Relaxed structures: ScZnCrO4

One point defect at a time was put into ScZnCrO4: Sc vacancy; Zn-on-Sc antisite; Zn vacancy. The perfect cell has 28 atoms. Its lattice was held, and the atoms relaxed.

ScZnCrO4 (Imma), spin-polarized, relaxed in r2SCAN (our DFT code):
{"group": "Imma", "cell": {"a": 5.929, "b": 6.127, "c": 8.501}, "sites": [["Cr", "4c", 0.25, 0.25, 0.25], ["O", "8h", 0, 0.0258, 0.2469], ["O", "8i", 0.2358, 0.25, 0.0152], ["Sc", "4a", 0, 0, 0], ["Zn", "4e", 0, 0.25, 0.623]]}

ScZnCrO4 (Imma), spin-polarized, relaxed in SOGGA (VASP):
{"group": "Imma", "cell": {"a": 5.856, "b": 6.124, "c": 8.467}, "sites": [["Cr", "4c", 0.25, 0.25, 0.25], ["O", "8h", 0, 0.0258, 0.2477], ["O", "8i", 0.2367, 0.25, 0.0163], ["Sc", "4a", 0, 0, 0], ["Zn", "4e", 0, 0.25, 0.6242]]}

ScZnCrO4 (Imma), spin-polarized, relaxed in r2SCAN+rVV10 (our DFT code):
{"group": "Imma", "cell": {"a": 5.91, "b": 6.113, "c": 8.478}, "sites": [["Cr", "4c", 0.25, 0.25, 0.25], ["O", "8h", 0, 0.0256, 0.247], ["O", "8i", 0.2361, 0.25, 0.0151], ["Sc", "4a", 0, 0, 0], ["Zn", "4e", 0, 0.25, 0.6235]]}

A neutral Sc vacancy in ScZnCrO4 (Imma), 28-atom cell, spin-polarized, relaxed in r2SCAN (our DFT code):
27
Lattice="-5.929 0 0 0 -6.1268 0 0 0 8.5011" pbc="T T T"
Sc 0 0 0
O -1.468 -1.45 0.246
O -4.459 -1.45 0.249
Zn -2.966 -4.574 0.987
Cr -4.484 -1.583 2.048
Cr -1.448 -1.58 2.049
O -2.965 -2.93 2.133
O 0 -0.167 2.099
O -2.965 -0.213 2.164
O -5.927 -2.8 2.253
Zn 0 -4.586 3.227
O -4.357 -1.531 4.096
O -1.572 -1.531 4.096
Sc -2.965 -3.063 4.251
Sc -2.965 0 4.251
O -4.357 -4.596 4.405
O -1.572 -4.596 4.405
Zn 0 -1.541 5.274
O -0.002 -3.327 6.248
O -2.964 -5.914 6.337
O 0 -5.96 6.402
O -2.964 -3.197 6.368
Cr -4.481 -4.547 6.452
Cr -1.445 -4.544 6.453
Zn -2.963 -1.552 7.514
O -4.461 -4.677 8.255
O -1.47 -4.677 8.252

A neutral Sc vacancy in ScZnCrO4 (Imma), 28-atom cell, spin-polarized, relaxed in PBEsol (our DFT code):
27
Lattice="-5.8624 0 0 0 -6.1207 0 0 0 8.4655" pbc="T T T"
Sc 0 0 0
O -4.414 -1.454 0.25
O -1.448 -1.454 0.249
Zn -2.932 -4.569 0.988
Cr -4.436 -1.576 2.041
Cr -1.428 -1.575 2.041
O -2.932 -2.924 2.121
O 0 -0.162 2.097
O 0.001 -2.799 2.244
O -2.931 -0.208 2.153
Zn 0 -4.578 3.204
O -4.311 -1.528 4.075
O -1.552 -1.528 4.075
Sc -2.931 -3.06 4.233
Sc -2.931 0 4.233
O -4.311 -4.592 4.39
O -1.552 -4.592 4.391
Zn 0 -1.543 5.261
O -0.001 -3.321 6.221
O -2.931 -5.912 6.313
O -2.931 -3.196 6.345
O 0 -5.959 6.368
Cr -4.434 -4.546 6.424
Cr -1.427 -4.544 6.425
Zn -2.931 -1.552 7.477
O -4.415 -4.667 8.217
O -1.448 -4.667 8.216

A neutral Sc vacancy in ScZnCrO4 (Imma), 28-atom cell, spin-polarized, relaxed in SOGGA (VASP):
27
Lattice="-5.8556 0 0 0 -6.1239 0 0 0 8.4671" pbc="T T T"
Sc 0 0 0
O -1.445 -1.458 0.249
O -4.41 -1.458 0.25
Zn -2.928 -4.577 0.993
Cr -4.431 -1.578 2.042
Cr -1.427 -1.577 2.042
O -2.928 -2.926 2.121
O -2.928 -0.208 2.15
O 0 -0.164 2.1
O -5.855 -2.804 2.243
Zn 0 -4.581 3.202
O -4.308 -1.529 4.071
O -1.548 -1.529 4.071
Sc -2.928 -3.062 4.234
Sc -2.928 0 4.234
O -4.308 -4.595 4.396
O -1.548 -4.595 4.396
Zn 0 -1.542 5.265
O -0.001 -3.32 6.225
O -2.928 -5.916 6.317
O -2.927 -3.198 6.346
O 0 -5.96 6.367
Cr -4.429 -4.547 6.425
Cr -1.425 -4.546 6.425
Zn -2.927 -1.547 7.474
O -4.411 -4.666 8.218
O -1.445 -4.666 8.217

A neutral Sc vacancy in ScZnCrO4 (Imma), 28-atom cell, spin-polarized, relaxed in r2SCAN+rVV10 (our DFT code):
27
Lattice="-5.9095 0 0 0 -6.1128 0 0 0 8.4784" pbc="T T T"
Sc 0 0 0
O -4.445 -1.452 0.244
O -1.46 -1.453 0.239
Zn -2.958 -4.569 0.991
Cr -4.47 -1.585 2.04
Cr -1.444 -1.579 2.042
O -2.956 -2.926 2.127
O -0.001 -0.169 2.095
O -5.906 -2.803 2.241
O -2.956 -0.212 2.155
Zn 0 -4.579 3.211
O -4.345 -1.527 4.083
O -1.564 -1.528 4.084
Sc -2.955 -3.056 4.239
Sc -2.955 0 4.239
O -4.345 -4.585 4.394
O -1.564 -4.586 4.395
Zn 0 -1.534 5.267
O -0.004 -3.31 6.237
O -2.954 -5.901 6.323
O -5.909 -5.944 6.383
Cr -4.465 -4.534 6.436
Cr -1.439 -4.528 6.438
O -2.954 -3.187 6.351
Zn -2.952 -1.544 7.488
O -4.45 -4.659 8.239
O -1.465 -4.66 8.234

A neutral Zn-on-Sc antisite in ScZnCrO4 (Imma), 28-atom cell, spin-polarized, relaxed in r2SCAN (our DFT code):
28
Lattice="-5.929 0 0 0 -6.1268 0 0 0 8.5011" pbc="T T T"
Zn 0 -3.063 0
Sc 0 0 0
O -4.535 -1.544 0.159
O -1.41 -1.53 0.167
Zn -2.96 -4.573 1
O -0.01 -2.881 2.126
Cr -4.458 -1.55 2.108
Cr -1.474 -1.549 2.105
O -5.926 -0.166 2.102
O -2.957 -0.179 2.144
O -2.968 -2.91 2.153
Zn -0.001 -4.581 3.193
O -4.363 -1.532 4.111
O -1.564 -1.531 4.106
Sc -2.965 -3.063 4.251
Sc -2.965 0 4.251
O -4.365 -4.596 4.395
O -1.566 -4.595 4.39
Zn -5.928 -1.546 5.308
O -2.961 -3.216 6.348
O -0.003 -5.961 6.4
O -2.972 -5.947 6.357
Cr -4.455 -4.578 6.396
Cr -1.471 -4.577 6.393
O -5.919 -3.246 6.375
Zn -2.969 -1.554 7.501
O -4.519 -4.597 8.334
O -1.394 -4.583 8.342

A neutral Zn-on-Sc antisite in ScZnCrO4 (Imma), 28-atom cell, spin-polarized, relaxed in PBEsol (our DFT code):
{"group": "P2/m", "cell": {"a": 6.121, "b": 5.862, "c": 8.466, "beta": 90.0}, "sites": [["Cr", "4o", 0.2515, 0.2488, 0.2483], ["O", "2m", 0.0268, 0, 0.2482], ["O", "2m", 0.4703, 0, 0.2501], ["O", "2n", 0.0271, 0.5, 0.2522], ["O", "2n", 0.4741, 0.5, 0.2527], ["O", "4o", 0.2495, 0.2377, 0.0209], ["O", "4o", 0.25, 0.2633, 0.4826], ["Sc", "1a", 0, 0, 0], ["Sc", "1f", 0, 0.5, 0.5], ["Sc", "1h", 0.5, 0.5, 0.5], ["Zn", "1d", 0.5, 0, 0], ["Zn", "2m", 0.2538, 0, 0.6255], ["Zn", "2n", 0.2531, 0.5, 0.8816]]}

A neutral Zn-on-Sc antisite in ScZnCrO4 (Imma), 28-atom cell, spin-polarized, relaxed in SOGGA (VASP):
28
Lattice="-5.8556 0 0 0 -6.1239 0 0 0 8.4671" pbc="T T T"
Zn 0 -3.062 0
Sc 0 0 0
O -4.462 -1.529 0.178
O -1.392 -1.53 0.177
Zn -2.928 -4.574 1.007
O -5.855 -2.88 2.118
O -2.927 -2.903 2.138
Cr -4.399 -1.541 2.102
Cr -1.456 -1.541 2.102
O -2.928 -0.167 2.133
O 0 -0.165 2.103
Zn 0 -4.571 3.168
O -4.316 -1.531 4.084
O -1.54 -1.531 4.084
Sc -2.928 -3.062 4.234
Sc -2.928 0 4.234
O -4.316 -4.593 4.383
O -1.54 -4.593 4.383
Zn 0 -1.553 5.3
O -2.927 -5.957 6.334
O -2.928 -3.221 6.329
O -0.001 -3.244 6.349
O 0 -5.959 6.364
Cr -4.399 -4.583 6.365
Cr -1.457 -4.583 6.366
Zn -2.927 -1.55 7.46
O -4.464 -4.594 8.29
O -1.393 -4.595 8.289

A neutral Zn-on-Sc antisite in ScZnCrO4 (Imma), 28-atom cell, spin-polarized, relaxed in r2SCAN+rVV10 (our DFT code):
28
Lattice="-5.9095 0 0 0 -6.1128 0 0 0 8.4784" pbc="T T T"
Zn 0 -3.056 0
Sc 0 0 0
O -4.531 -1.552 0.149
O -1.42 -1.515 0.173
Zn -2.94 -4.564 1.006
O -2.96 -2.904 2.145
O -0.025 -2.877 2.119
Cr -4.446 -1.547 2.106
Cr -1.472 -1.544 2.096
O -5.908 -0.165 2.098
O -2.94 -0.175 2.137
Zn -0.004 -4.571 3.18
O -4.349 -1.529 4.105
O -1.555 -1.527 4.092
Sc -2.955 -3.056 4.239
Sc -2.955 0 4.239
O -4.355 -4.586 4.387
O -1.56 -4.584 4.373
Zn -5.905 -1.542 5.299
O -2.97 -5.938 6.341
O -2.95 -3.209 6.333
O -0.002 -5.947 6.381
Cr -4.438 -4.569 6.382
Cr -1.464 -4.566 6.372
O -5.885 -3.236 6.36
Zn -2.969 -1.549 7.472
O -4.49 -4.597 8.305
O -1.378 -4.561 8.329

A neutral Zn vacancy in ScZnCrO4 (Imma), 28-atom cell, spin-polarized, relaxed in r2SCAN (our DFT code):
27
Lattice="-5.929 0 0 0 -6.1268 0 0 0 8.5011" pbc="T T T"
Sc -0.002 -6.103 0.025
Sc -0.002 -3.088 0.025
O -4.528 -1.532 0.172
O -1.401 -1.532 0.17
O -5.928 -2.895 2.109
Cr -4.411 -1.532 2.136
Cr -1.517 -1.532 2.137
O -5.928 -0.169 2.109
O -2.967 -2.784 2.208
O -2.967 -0.279 2.208
Zn -5.928 -4.595 3.184
O -4.376 -1.532 4.113
O -1.555 -1.532 4.116
Sc -2.964 -6.115 4.215
Sc -2.964 -3.075 4.215
O -4.37 -4.595 4.403
O -1.559 -4.595 4.401
Zn 0 -1.532 5.288
O -5.927 -5.961 6.375
O -2.965 -5.952 6.35
Cr -4.446 -4.595 6.405
Cr -1.481 -4.595 6.403
O -5.927 -3.229 6.375
O -2.965 -3.239 6.35
Zn -2.965 -1.532 7.509
O -4.583 -4.595 8.23
O -1.345 -4.595 8.231

A neutral Zn vacancy in ScZnCrO4 (Imma), 28-atom cell, spin-polarized, relaxed in PBEsol (our DFT code):
27
Lattice="-5.8624 0 0 0 -6.1207 0 0 0 8.4655" pbc="T T T"
Sc 0 -6.088 0.026
Sc 0 -3.093 0.026
O -4.48 -1.53 0.173
O -1.383 -1.53 0.173
O 0 -2.897 2.104
Cr -4.367 -1.53 2.126
Cr -1.495 -1.53 2.126
O 0 -0.164 2.104
O -2.931 -2.774 2.191
O -2.931 -0.286 2.191
Zn 0 -4.59 3.166
O -4.329 -1.53 4.095
O -1.533 -1.53 4.095
Sc -2.931 -6.111 4.197
Sc -2.931 -3.07 4.197
O -4.323 -4.59 4.389
O -1.539 -4.59 4.388
Zn 0 -1.53 5.28
O -2.931 -5.952 6.324
O 0 -5.956 6.349
O -2.931 -3.229 6.324
O 0 -3.225 6.349
Cr -4.398 -4.59 6.376
Cr -1.464 -4.59 6.376
Zn -2.931 -1.53 7.467
O -4.514 -4.59 8.196
O -1.348 -4.59 8.196

A neutral Zn vacancy in ScZnCrO4 (Imma), 28-atom cell, spin-polarized, relaxed in SOGGA (VASP):
27
Lattice="-5.8556 0 0 0 -6.1239 0 0 0 8.4671" pbc="T T T"
Sc -5.854 -6.091 0.027
Sc -5.854 -3.095 0.027
O -4.472 -1.531 0.175
O -1.381 -1.531 0.175
O 0 -2.896 2.107
Cr -4.363 -1.531 2.126
Cr -1.495 -1.531 2.125
O 0 -0.166 2.107
O -2.928 -2.779 2.187
O -2.928 -0.283 2.187
Zn -0.001 -4.593 3.164
O -4.326 -1.531 4.093
O -1.531 -1.531 4.092
Sc -2.929 -6.114 4.197
Sc -2.929 -3.072 4.197
O -4.321 -4.593 4.393
O -1.536 -4.593 4.393
Zn -0.001 -1.531 5.285
O -2.928 -5.955 6.326
O -2.928 -3.231 6.326
O 0 -5.958 6.351
Cr -4.393 -4.593 6.377
Cr -1.463 -4.593 6.378
O 0 -3.227 6.351
Zn -2.927 -1.531 7.461
O -4.503 -4.593 8.198
O -1.351 -4.593 8.199
